Relaxed structures: SiC

In SiC, one Si atom in 35 (site 5 of 5) was replaced by V or Ge. All runs used one cell of 70 atoms, in which the atoms and the lattice relaxed.

SiC (R3m), relaxed in r2SCAN+D3(BJ)-ATM:
{"group": "R3m", "cell": {"a": 3.071, "c": 37.683}, "sites": [["C", "3a", 0, 0, 0.05], ["C", "3a", 0, 0, 0.1834], ["C", "3a", 0, 0, 0.3168], ["C", "3a", 0, 0, 0.5836], ["C", "3a", 0, 0, 0.7835], ["Si", "3a", 0, 0, 0], ["Si", "3a", 0, 0, 0.1334], ["Si", "3a", 0, 0, 0.2668], ["Si", "3a", 0, 0, 0.5334], ["Si", "3a", 0, 0, 0.7334]]}

SiC (R3m), relaxed in revPBE0:
{"group": "R3m", "cell": {"a": 3.081, "c": 37.796}, "sites": [["C", "3a", 0, 0, 0.05], ["C", "3a", 0, 0, 0.1834], ["C", "3a", 0, 0, 0.3168], ["C", "3a", 0, 0, 0.5836], ["C", "3a", 0, 0, 0.7835], ["Si", "3a", 0, 0, 0], ["Si", "3a", 0, 0, 0.1334], ["Si", "3a", 0, 0, 0.2667], ["Si", "3a", 0, 0, 0.5334], ["Si", "3a", 0, 0, 0.7334]]}

V substituting for Si (site 5 of 5) in SiC (R3m), 1 in 35, spin-polarized, relaxed in PBEsol:
{"group": "R3", "cell": {"a": 8.158, "c": 37.822}, "sites": [["C", "3a", 0, 0, 0.2547], ["C", "3a", 0, 0, 0.388], ["C", "3a", 0, 0, 0.5215], ["C", "3a", 0, 0, 0.7862], ["C", "3a", 0, 0, 0.9879], ["C", "9b", 0.0461, 0.2373, 0.1881], ["C", "9b", 0.0472, 0.2377, 0.4545], ["C", "9b", 0.0475, 0.2382, 0.9214], ["C", "9b", 0.0476, 0.2381, 0.0547], ["C", "9b", 0.0479, 0.2383, 0.6546], ["C", "9b", 0.137, 0.7164, 0.522], ["C", "9b", 0.1423, 0.7146, 0.3879], ["C", "9b", 0.1427, 0.7136, 0.7879], ["C", "9b", 0.1431, 0.7145, 0.9878], ["C", "9b", 0.1436, 0.7151, 0.2549], ["Si", "3a", 0, 0, 0.038], ["Si", "3a", 0, 0, 0.3046], ["Si", "3a", 0, 0, 0.438], ["Si", "3a", 0, 0, 0.5715], ["Si", "9b", 0.046, 0.2369, 0.5046], ["Si", "9b", 0.0472, 0.2378, 0.1046], ["Si", "9b", 0.0474, 0.2379, 0.2381], ["Si", "9b", 0.0475, 0.2381, 0.9714], ["Si", "9b", 0.0477, 0.2381, 0.7047], ["Si", "9b", 0.1418, 0.7146, 0.4379], ["Si", "9b", 0.1423, 0.7142, 0.5718], ["Si", "9b", 0.1429, 0.713, 0.838], ["Si", "9b", 0.1432, 0.7146, 0.3048], ["Si", "9b", 0.1433, 0.7146, 0.0379], ["V", "3a", 0, 0, 0.8378]]}
